Relaxed structures: Al8P7As

In Al8P7As, every As atom was replaced by N or Sb. Each began in the structure of Al8P7As, and the atoms and the lattice relaxed within its symmetry.

Al8P7As (R3m), relaxed in LDA (CP2K):
{"group": "R3m", "cell": {"a": 3.856, "c": 75.586}, "sites": [["Al", "3a", 0, 0, 0.1254], ["Al", "3a", 0, 0, 0.2495], ["Al", "3a", 0, 0, 0.376], ["Al", "3a", 0, 0, 0.5001], ["Al", "3a", 0, 0, 0.6243], ["Al", "3a", 0, 0, 0.7507], ["Al", "3a", 0, 0, 0.8748], ["Al", "3a", 0, 0, 0.9989], ["As", "3a", 0, 0, 0.3439], ["P", "3a", 0, 0, 0.0943], ["P", "3a", 0, 0, 0.2184], ["P", "3a", 0, 0, 0.469], ["P", "3a", 0, 0, 0.5931], ["P", "3a", 0, 0, 0.7196], ["P", "3a", 0, 0, 0.8437], ["P", "3a", 0, 0, 0.9678]]}

Al8P7N (R3m), unstable to distortion according to a learned potential, relaxed in LDA (CP2K):
{"group": "R3m", "cell": {"a": 3.751, "c": 73.685}, "sites": [["Al", "3a", 0, 0, 0.0046], ["Al", "3a", 0, 0, 0.1228], ["Al", "3a", 0, 0, 0.2521], ["Al", "3a", 0, 0, 0.3697], ["Al", "3a", 0, 0, 0.4992], ["Al", "3a", 0, 0, 0.6284], ["Al", "3a", 0, 0, 0.7465], ["Al", "3a", 0, 0, 0.8757], ["N", "3a", 0, 0, 0.3443], ["P", "3a", 0, 0, 0.091], ["P", "3a", 0, 0, 0.2202], ["P", "3a", 0, 0, 0.4674], ["P", "3a", 0, 0, 0.5966], ["P", "3a", 0, 0, 0.7147], ["P", "3a", 0, 0, 0.8438], ["P", "3a", 0, 0, 0.9729]]}

Al8P7Sb (R3m), relaxed in LDA (CP2K):
{"group": "R3m", "cell": {"a": 3.891, "c": 76.554}, "sites": [["Al", "3a", 0, 0, 0.0039], ["Al", "3a", 0, 0, 0.1256], ["Al", "3a", 0, 0, 0.2474], ["Al", "3a", 0, 0, 0.3777], ["Al", "3a", 0, 0, 0.4995], ["Al", "3a", 0, 0, 0.6213], ["Al", "3a", 0, 0, 0.7516], ["Al", "3a", 0, 0, 0.8734], ["P", "3a", 0, 0, 0.0344], ["P", "3a", 0, 0, 0.1563], ["P", "3a", 0, 0, 0.2782], ["P", "3a", 0, 0, 0.4083], ["P", "3a", 0, 0, 0.5303], ["P", "3a", 0, 0, 0.7823], ["P", "3a", 0, 0, 0.9042], ["Sb", "3a", 0, 0, 0.6556]]}
